Relaxed structures: Al8Se7S

In Al8Se7S, one Se atom in 28 (site 4 of 7) was replaced by Cl, As or Te. All runs used one cell of 64 atoms, in which the atoms and the lattice relaxed.

Cl substituting for Se (site 4 of 7) in Al8Se7S (P3m1), 1 in 28, spin-polarized, relaxed in PBE+D3(BJ) (VASP):
{"group": "P3m1", "cell": {"a": 7.409, "c": 32.385}, "sites": [["Al", "1b", "1/3", "2/3", 0.0402], ["Al", "1b", "1/3", "2/3", 0.4569], ["Al", "1b", "1/3", "2/3", 0.5361], ["Al", "1b", "1/3", "2/3", 0.961], ["Al", "1c", "2/3", "1/3", 0.2129], ["Al", "1c", "2/3", "1/3", 0.292], ["Al", "1c", "2/3", "1/3", 0.709], ["Al", "1c", "2/3", "1/3", 0.7883], ["Al", "3d", 0.1662, 0.3325, 0.7877], ["Al", "3d", 0.1664, 0.3328, 0.7087], ["Al", "3d", 0.1666, 0.3331, 0.2129], ["Al", "3d", 0.1666, 0.3331, 0.292], ["Al", "3d", 0.3329, 0.1665, 0.5361], ["Al", "3d", 0.333, 0.1665, 0.4569], ["Al", "3d", 0.3368, 0.1684, 0.0407], ["Al", "3d", 0.3756, 0.1878, 0.9631], ["Cl", "1a", 0, 0, 0.9338], ["S", "1a", 0, 0, 0.4262], ["S", "3d", 0.5, 0, 0.4264], ["Se", "1a", 0, 0, 0.0762], ["Se", "1a", 0, 0, 0.5728], ["Se", "1b", "1/3", "2/3", 0.1764], ["Se", "1b", "1/3", "2/3", 0.3285], ["Se", "1b", "1/3", "2/3", 0.6723], ["Se", "1b", "1/3", "2/3", 0.824], ["Se", "3d", 0.0018, 0.5009, 0.0772], ["Se", "3d", 0.0056, 0.5028, 0.9219], ["Se", "3d", 0.3323, 0.1662, 0.8247], ["Se", "3d", 0.3333, 0.1667, 0.1763], ["Se", "3d", 0.3334, 0.1667, 0.3286], ["Se", "3d", 0.334, 0.167, 0.6722], ["Se", "3d", 0.5, 0.0001, 0.5726]]}

As substituting for Se (site 4 of 7) in Al8Se7S (P3m1), 1 in 28, spin-polarized, relaxed in PBE+D3(BJ) (VASP):
{"group": "P3m1", "cell": {"a": 7.448, "c": 32.023}, "sites": [["Al", "1b", "1/3", "2/3", 0.0389], ["Al", "1b", "1/3", "2/3", 0.4571], ["Al", "1b", "1/3", "2/3", 0.5372], ["Al", "1b", "1/3", "2/3", 0.9589], ["Al", "1c", "2/3", "1/3", 0.2112], ["Al", "1c", "2/3", "1/3", 0.2912], ["Al", "1c", "2/3", "1/3", 0.7111], ["Al", "1c", "2/3", "1/3", 0.7913], ["Al", "3d", 0.1665, 0.333, 0.7908], ["Al", "3d", 0.1665, 0.333, 0.7108], ["Al", "3d", 0.1667, 0.3334, 0.2113], ["Al", "3d", 0.1667, 0.3334, 0.2913], ["Al", "3d", 0.3327, 0.1663, 0.9584], ["Al", "3d", 0.3333, 0.1667, 0.4571], ["Al", "3d", 0.3333, 0.1667, 0.5372], ["Al", "3d", 0.3368, 0.1684, 0.0387], ["As", "1a", 0, 0, 0.9251], ["S", "1a", 0, 0, 0.4265], ["S", "3d", 0.5, 0, 0.4266], ["Se", "1a", 0, 0, 0.0742], ["Se", "1a", 0, 0, 0.5739], ["Se", "1b", "1/3", "2/3", 0.1746], ["Se", "1b", "1/3", "2/3", 0.328], ["Se", "1b", "1/3", "2/3", 0.6742], ["Se", "1b", "1/3", "2/3", 0.8271], ["Se", "3d", 0, 0.5, 0.5739], ["Se", "3d", 0.0007, 0.5004, 0.076], ["Se", "3d", 0.3321, 0.166, 0.8276], ["Se", "3d", 0.3331, 0.1666, 0.1746], ["Se", "3d", 0.3334, 0.1667, 0.3279], ["Se", "3d", 0.3338, 0.1669, 0.6742], ["Se", "3d", 0.5001, 0.0003, 0.9232]]}

Te substituting for Se (site 4 of 7) in Al8Se7S (P3m1), 1 in 28, relaxed in PBE+D3(BJ) (VASP):
{"group": "P3m1", "cell": {"a": 7.442, "c": 32.433}, "sites": [["Al", "1b", "1/3", "2/3", 0.0417], ["Al", "1b", "1/3", "2/3", 0.4567], ["Al", "1b", "1/3", "2/3", 0.5358], ["Al", "1b", "1/3", "2/3", 0.9626], ["Al", "1c", "2/3", "1/3", 0.2138], ["Al", "1c", "2/3", "1/3", 0.2928], ["Al", "1c", "2/3", "1/3", 0.7072], ["Al", "1c", "2/3", "1/3", 0.786], ["Al", "3d", 0.1666, 0.3332, 0.2139], ["Al", "3d", 0.1666, 0.3333, 0.2929], ["Al", "3d", 0.1669, 0.3339, 0.7077], ["Al", "3d", 0.1671, 0.3343, 0.7867], ["Al", "3d", 0.3333, 0.1667, 0.5358], ["Al", "3d", 0.3333, 0.1667, 0.4567], ["Al", "3d", 0.3355, 0.1677, 0.0419], ["Al", "3d", 0.341, 0.1705, 0.963], ["S", "1a", 0, 0, 0.4265], ["S", "3d", 0, 0.5, 0.4265], ["Se", "1a", 0, 0, 0.0774], ["Se", "1a", 0, 0, 0.5721], ["Se", "1b", "1/3", "2/3", 0.1776], ["Se", "1b", "1/3", "2/3", 0.3291], ["Se", "1b", "1/3", "2/3", 0.6712], ["Se", "1b", "1/3", "2/3", 0.8235], ["Se", "3d", 0.0001, 0.5, 0.9263], ["Se", "3d", 0.0008, 0.5004, 0.0784], ["Se", "3d", 0.3326, 0.1663, 0.6713], ["Se", "3d", 0.3332, 0.1666, 0.1776], ["Se", "3d", 0.3334, 0.1667, 0.3291], ["Se", "3d", 0.3347, 0.1674, 0.8226], ["Se", "3d", 0.5, 0, 0.5721], ["Te", "1a", 0, 0, 0.919]]}
